Relaxed structures: Al

In pure Al, one Al atom in 36 was replaced by Be or V. All runs used one cell of 36 atoms, in which the atoms and the lattice relaxed.

Be substituting for Al in Al (I4/mmm), 1 in 36, relaxed in r2SCAN:
{"group": "I4/mmm", "cell": {"a": 11.885, "c": 8.018}, "sites": [["Al", "2b", 0, 0, 0.5], ["Al", "4d", 0, 0.5, 0.25], ["Al", "8h", 0.1635, 0.1635, 0], ["Al", "8h", 0.1667, 0.1667, 0.5], ["Al", "8i", 0, 0.3337, 0], ["Al", "8j", 0, 0.3321, 0.5], ["Al", "16k", 0.167, 0.333, 0.25], ["Al", "16n", 0, 0.164, 0.246], ["Be", "2a", 0, 0, 0]]}

Be substituting for Al in Al (I4/mmm), 1 in 36, relaxed in PBEsol:
{"group": "I4/mmm", "cell": {"a": 11.938, "c": 8.068}, "sites": [["Al", "2b", 0, 0, 0.5], ["Al", "4d", 0, 0.5, 0.25], ["Al", "8h", 0.1631, 0.1631, 0], ["Al", "8h", 0.1668, 0.1668, 0.5], ["Al", "8i", 0, 0.3337, 0], ["Al", "8j", 0, 0.332, 0.5], ["Al", "16k", 0.167, 0.333, 0.25], ["Al", "16n", 0, 0.1638, 0.2457], ["Be", "2a", 0, 0, 0]]}

Be substituting for Al in Al (I4/mmm), 1 in 36, relaxed in HSE06:
{"group": "I4/mmm", "cell": {"a": 11.957, "c": 8.091}, "sites": [["Al", "2b", 0, 0, 0.5], ["Al", "4d", 0, 0.5, 0.25], ["Al", "8h", 0.163, 0.163, 0], ["Al", "8h", 0.1669, 0.1669, 0.5], ["Al", "8i", 0, 0.3336, 0], ["Al", "8j", 0, 0.332, 0.5], ["Al", "16k", 0.167, 0.333, 0.25], ["Al", "16n", 0, 0.1638, 0.2458], ["Be", "2a", 0, 0, 0]]}

Be substituting for Al in Al (I4/mmm), 1 in 36, relaxed in HISS:
{"group": "I4/mmm", "cell": {"a": 11.916, "c": 8.05}, "sites": [["Al", "2b", 0, 0, 0.5], ["Al", "4d", 0, 0.5, 0.25], ["Al", "8h", 0.1633, 0.1633, 0], ["Al", "8h", 0.1668, 0.1668, 0.5], ["Al", "8i", 0, 0.3336, 0], ["Al", "8j", 0, 0.332, 0.5], ["Al", "16k", 0.167, 0.333, 0.25], ["Al", "16n", 0, 0.1639, 0.2459], ["Be", "2a", 0, 0, 0]]}

V substituting for Al in Al (I4/mmm), 1 in 36, relaxed in r2SCAN:
{"group": "I4/mmm", "cell": {"a": 11.989, "c": 7.907}, "sites": [["Al", "2b", 0, 0, 0.5], ["Al", "4d", 0, 0.5, 0.25], ["Al", "8h", 0.1642, 0.1642, 0.5], ["Al", "8h", 0.1651, 0.1651, 0], ["Al", "8i", 0, 0.3358, 0], ["Al", "8j", 0, 0.3319, 0.5], ["Al", "16k", 0.1667, 0.3333, 0.25], ["Al", "16n", 0, 0.1639, 0.2435], ["V", "2a", 0, 0, 0]]}

V substituting for Al in Al (I4/mmm), 1 in 36, relaxed in PBEsol:
{"group": "I4/mmm", "cell": {"a": 12.059, "c": 7.92}, "sites": [["Al", "2b", 0, 0, 0.5], ["Al", "4d", 0, 0.5, 0.25], ["Al", "8h", 0.1639, 0.1639, 0.5], ["Al", "8h", 0.1647, 0.1647, 0], ["Al", "8i", 0, 0.3358, 0], ["Al", "8j", 0, 0.3315, 0.5], ["Al", "16k", 0.1669, 0.3331, 0.25], ["Al", "16n", 0, 0.1634, 0.2427], ["V", "2a", 0, 0, 0]]}

V substituting for Al in Al (I4/mmm), 1 in 36, relaxed in HSE06:
{"group": "I4/mmm", "cell": {"a": 12.095, "c": 7.922}, "sites": [["Al", "2b", 0, 0, 0.5], ["Al", "4d", 0, 0.5, 0.25], ["Al", "8h", 0.163, 0.163, 0.5], ["Al", "8h", 0.1652, 0.1652, 0], ["Al", "8i", 0, 0.3365, 0], ["Al", "8j", 0, 0.3312, 0.5], ["Al", "16k", 0.1669, 0.3331, 0.25], ["Al", "16n", 0, 0.1629, 0.241], ["V", "2a", 0, 0, 0]]}

V substituting for Al in Al (I4/mmm), 1 in 36, relaxed in HISS:
{"group": "I4/mmm", "cell": {"a": 12.042, "c": 7.899}, "sites": [["Al", "2b", 0, 0, 0.5], ["Al", "4d", 0, 0.5, 0.25], ["Al", "8h", 0.163, 0.163, 0.5], ["Al", "8h", 0.1659, 0.1659, 0], ["Al", "8i", 0, 0.3367, 0], ["Al", "8j", 0, 0.3311, 0.5], ["Al", "16k", 0.1667, 0.3333, 0.25], ["Al", "16n", 0, 0.163, 0.2405], ["V", "2a", 0, 0, 0]]}
